Computed properties of VIr4Co3 (I4/mmm)

VIr4Co3 was modelled from VPt4Ni3 (I4/mmm) by replacing Pt by Ir, then replacing Ni by Co.

Method
The geometry is from r2SCAN (our DFT code, 500 eV cutoff) under symmetry constraints. Single-point runs followed with PBEsol+SOC (VASP). Values from PBEsol (our DFT code) follow a separate relaxation.

Computing times, on virtual CPUs of a shared AMD EPYC server
Method | k-points | One run
r2SCAN (our DFT code) | 10×10×10 | 3.5 min on 1 CPU
PBEsol (our DFT code) | 10×10×10 | 1.7 min on 1 CPU
PBEsol+SOC (VASP) | 10×10×10 | not given
v2-sregTM (VASP) | 10×10×10 | not given
r2SCAN (our DFT code, second run) | 10×10×10 | 1.9 min on 1 CPU
One run is the wall time to compute the 8-atom cell from scratch, at fixed geometry with those k-points, plus any analysis of its bands, orbitals and charges, which differs between methods.

r2SCAN tends to overstate a metal's moments. The density of states is a broadened average over interpolated bands, and can be 20% or more from the value at the Fermi level itself. Bulk VIr4Co3 was computed with parallel spins. At its relaxed geometry under PBEsol, the lower of two antiparallel starts ends within 15 meV per magnetic atom, so the true order is left open. That test may not hold for r2SCAN, which finds much larger moments.

Properties
Property | Method and value
Formation energy (eV/atom) | PBEsol gives −0.176
Spin moment per atom (μB) | PBEsol gives 0.20, PBEsol+SOC gives 0.36
Volume per atom (Å³) | PBEsol gives 12.42
Bulk modulus (GPa) | PBEsol gives 284
Density of states at E_F (states/eV per atom) | PBEsol gives 1.13, PBEsol+SOC gives 1.13
Shear modulus (GPa) | PBEsol gives 181

The hybrid HSEsol in our DFT code has no result, as its electronic state failed the program's own checks.

Stability
At 0 K, PBEsol finds no imaginary vibration at the zone centre.

Structure
The crystal is tetragonal (I4/mmm). Its primitive cell in extended XYZ format, in Å:
8
Lattice="0 -3.8042 0 -3.8042 0 0 1.9021 -1.9021 -7.1018" pbc="T T T"
V 0 0 0
Co -1.902 -1.902 0
Co -1.902 -1.902 -3.506
Co 0 -3.804 -3.596
Ir -1.902 -3.804 -5.327
Ir 0 -1.902 -1.775
Ir 0 -1.902 -5.327
Ir -1.902 -3.804 -1.775